Relaxed structures: Si3N4

In Si3N4, one Si atom in 12 (4-fold site) was replaced by Al, Ge or Ce. All runs used one cell of 28 atoms, in which the atoms and the lattice relaxed.

Ge substituting for Si (4-fold site) in Si3N4 (Fd-3m), 1 in 12, relaxed in PBE (VASP):
{"group": "P-4m2", "cell": {"a": 5.535, "c": 7.829}, "sites": [["Ge", "1a", 0, 0, 0], ["N", "4j", 0, 0.2345, 0.3821], ["N", "4j", 0, 0.2742, 0.8613], ["N", "4k", 0.2362, 0.5, 0.6305], ["N", "4k", 0.2642, 0.5, 0.1172], ["Si", "1c", 0.5, 0.5, 0.5], ["Si", "2g", 0, 0.5, 0.2504], ["Si", "4j", 0, 0.2515, 0.623], ["Si", "4k", 0.2512, 0.5, 0.8728]]}
